Relaxed structures: In5P2As3

In In5P2As3, every In atom was replaced by Al or Ga. Each began in the structure of In5P2As3, and the atoms and the lattice relaxed within its symmetry.

In5P2As3 (I-4m2), relaxed in optB86b-vdW (VASP):
{"group": "I-4m2", "cell": {"a": 4.286, "c": 30.2}, "sites": [["As", "2a", 0, 0, 0], ["As", "4e", 0, 0, 0.397], ["In", "2c", 0, 0.5, 0.25], ["In", "4f", 0, 0.5, 0.0515], ["In", "4f", 0, 0.5, 0.6544], ["P", "4e", 0, 0, 0.2022]]}

In5P2As3 (I-4m2), relaxed in r2SCAN-L (VASP):
{"group": "I-4m2", "cell": {"a": 4.273, "c": 30.157}, "sites": [["As", "2b", 0, 0, 0.5], ["As", "4e", 0, 0, 0.103], ["In", "2d", 0, 0.5, 0.75], ["In", "4f", 0, 0.5, 0.1544], ["In", "4f", 0, 0.5, 0.5515], ["P", "4e", 0, 0, 0.2978]]}

In5P2As3 (I-4m2), relaxed in PBE0 (our DFT code):
{"group": "I-4m2", "cell": {"a": 4.254, "c": 30.107}, "sites": [["As", "2b", 0, 0, 0.5], ["As", "4e", 0, 0, 0.1027], ["In", "2d", 0, 0.5, 0.75], ["In", "4f", 0, 0.5, 0.1541], ["In", "4f", 0, 0.5, 0.5514], ["P", "4e", 0, 0, 0.2979]]}

In5P2As3 (I-4m2), relaxed in WC (SIESTA):
{"group": "I-4m2", "cell": {"a": 4.27, "c": 30.088}, "sites": [["As", "2b", 0, 0, 0.5], ["As", "4e", 0, 0, 0.1028], ["In", "2d", 0, 0.5, 0.75], ["In", "4f", 0, 0.5, 0.1541], ["In", "4f", 0, 0.5, 0.5514], ["P", "4e", 0, 0, 0.2979]]}

Al5P2As3 (I-4m2), relaxed in optB86b-vdW (VASP):
{"group": "I-4m2", "cell": {"a": 3.975, "c": 28.08}, "sites": [["Al", "2d", 0, 0.5, 0.75], ["Al", "4f", 0, 0.5, 0.1546], ["Al", "4f", 0, 0.5, 0.5516], ["As", "2b", 0, 0, 0.5], ["As", "4e", 0, 0, 0.1031], ["P", "4e", 0, 0, 0.2977]]}

Al5P2As3 (I-4m2), relaxed in r2SCAN+D4 (VASP):
{"group": "I-4m2", "cell": {"a": 3.944, "c": 27.864}, "sites": [["Al", "2c", 0, 0.5, 0.25], ["Al", "4f", 0, 0.5, 0.0514], ["Al", "4f", 0, 0.5, 0.6542], ["As", "2a", 0, 0, 0], ["As", "4e", 0, 0, 0.3972], ["P", "4e", 0, 0, 0.2021]]}

Al5P2As3 (I-4m2), relaxed in r2SCAN-L (VASP):
{"group": "I-4m2", "cell": {"a": 3.95, "c": 27.904}, "sites": [["Al", "2d", 0, 0.5, 0.75], ["Al", "4f", 0, 0.5, 0.1543], ["Al", "4f", 0, 0.5, 0.5515], ["As", "2b", 0, 0, 0.5], ["As", "4e", 0, 0, 0.1029], ["P", "4e", 0, 0, 0.2978]]}

Al5P2As3 (I-4m2), relaxed in PBE0 (our DFT code):
{"group": "I-4m2", "cell": {"a": 3.957, "c": 27.979}, "sites": [["Al", "2d", 0, 0.5, 0.75], ["Al", "4f", 0, 0.5, 0.1543], ["Al", "4f", 0, 0.5, 0.5515], ["As", "2b", 0, 0, 0.5], ["As", "4e", 0, 0, 0.1029], ["P", "4e", 0, 0, 0.2978]]}

Al5P2As3 (I-4m2), relaxed in WC (SIESTA):
{"group": "I-4m2", "cell": {"a": 3.974, "c": 28.061}, "sites": [["Al", "2d", 0, 0.5, 0.75], ["Al", "4f", 0, 0.5, 0.1544], ["Al", "4f", 0, 0.5, 0.5515], ["As", "2b", 0, 0, 0.5], ["As", "4e", 0, 0, 0.103], ["P", "4e", 0, 0, 0.2978]]}

Ga5P2As3 (I-4m2), relaxed in optB86b-vdW (VASP):
{"group": "I-4m2", "cell": {"a": 3.969, "c": 28.047}, "sites": [["As", "2a", 0, 0, 0], ["As", "4e", 0, 0, 0.397], ["Ga", "2c", 0, 0.5, 0.25], ["Ga", "4f", 0, 0.5, 0.0516], ["Ga", "4f", 0, 0.5, 0.6546], ["P", "4e", 0, 0, 0.2023]]}

Ga5P2As3 (I-4m2), relaxed in r2SCAN-L (VASP):
{"group": "I-4m2", "cell": {"a": 3.953, "c": 27.974}, "sites": [["As", "2b", 0, 0, 0.5], ["As", "4e", 0, 0, 0.103], ["Ga", "2d", 0, 0.5, 0.75], ["Ga", "4f", 0, 0.5, 0.1545], ["Ga", "4f", 0, 0.5, 0.5515], ["P", "4e", 0, 0, 0.2978]]}

Ga5P2As3 (I-4m2), relaxed in PBE0 (our DFT code):
{"group": "I-4m2", "cell": {"a": 3.951, "c": 27.962}, "sites": [["As", "2b", 0, 0, 0.5], ["As", "4e", 0, 0, 0.1028], ["Ga", "2d", 0, 0.5, 0.75], ["Ga", "4f", 0, 0.5, 0.1542], ["Ga", "4f", 0, 0.5, 0.5514], ["P", "4e", 0, 0, 0.2979]]}

Ga5P2As3 (I-4m2), relaxed in HSE06 (our DFT code):
{"group": "I-4m2", "cell": {"a": 3.955, "c": 27.98}, "sites": [["As", "2b", 0, 0, 0.5], ["As", "4e", 0, 0, 0.1028], ["Ga", "2d", 0, 0.5, 0.75], ["Ga", "4f", 0, 0.5, 0.1542], ["Ga", "4f", 0, 0.5, 0.5514], ["P", "4e", 0, 0, 0.2979]]}

Ga5P2As3 (I-4m2), relaxed in WC (SIESTA):
{"group": "I-4m2", "cell": {"a": 3.966, "c": 28.015}, "sites": [["As", "2b", 0, 0, 0.5], ["As", "4e", 0, 0, 0.103], ["Ga", "2d", 0, 0.5, 0.75], ["Ga", "4f", 0, 0.5, 0.1544], ["Ga", "4f", 0, 0.5, 0.5515], ["P", "4e", 0, 0, 0.2978]]}

Ga5P2As3 (I-4m2), held on the lattice of In5P2As3, relaxed in optB86b-vdW (VASP):
{"group": "I-4m2", "cell": {"a": 4.286, "c": 30.201}, "sites": [["As", "2b", 0, 0, 0.5], ["As", "4e", 0, 0, 0.1031], ["Ga", "2d", 0, 0.5, 0.75], ["Ga", "4f", 0, 0.5, 0.1544], ["Ga", "4f", 0, 0.5, 0.5516], ["P", "4e", 0, 0, 0.2977]]}

Ga5P2As3 (I-4m2), held on the lattice of In5P2As3, relaxed in r2SCAN-L (VASP):
{"group": "I-4m2", "cell": {"a": 4.273, "c": 30.159}, "sites": [["As", "2b", 0, 0, 0.5], ["As", "4e", 0, 0, 0.1029], ["Ga", "2d", 0, 0.5, 0.75], ["Ga", "4f", 0, 0.5, 0.1541], ["Ga", "4f", 0, 0.5, 0.5515], ["P", "4e", 0, 0, 0.2979]]}

Ga5P2As3 (I-4m2), held on the lattice of In5P2As3, relaxed in PBE0 (our DFT code):
{"group": "I-4m2", "cell": {"a": 4.254, "c": 30.106}, "sites": [["As", "2b", 0, 0, 0.5], ["As", "4e", 0, 0, 0.1028], ["Ga", "2d", 0, 0.5, 0.75], ["Ga", "4f", 0, 0.5, 0.1541], ["Ga", "4f", 0, 0.5, 0.5514], ["P", "4e", 0, 0, 0.2979]]}

Ga5P2As3 (I-4m2), held on the lattice of In5P2As3, relaxed in HSE06 (our DFT code):
{"group": "I-4m2", "cell": {"a": 4.26, "c": 30.127}, "sites": [["As", "2a", 0, 0, 0], ["As", "4e", 0, 0, 0.3972], ["Ga", "2c", 0, 0.5, 0.25], ["Ga", "4f", 0, 0.5, 0.0515], ["Ga", "4f", 0, 0.5, 0.6541], ["P", "4e", 0, 0, 0.2021]]}

Ga5P2As3 (I-4m2), held on the lattice of In5P2As3, relaxed in WC (SIESTA):
{"group": "I-4m2", "cell": {"a": 4.27, "c": 30.088}, "sites": [["As", "2a", 0, 0, 0], ["As", "4e", 0, 0, 0.3971], ["Ga", "2c", 0, 0.5, 0.25], ["Ga", "4f", 0, 0.5, 0.0515], ["Ga", "4f", 0, 0.5, 0.6542], ["P", "4e", 0, 0, 0.2022]]}
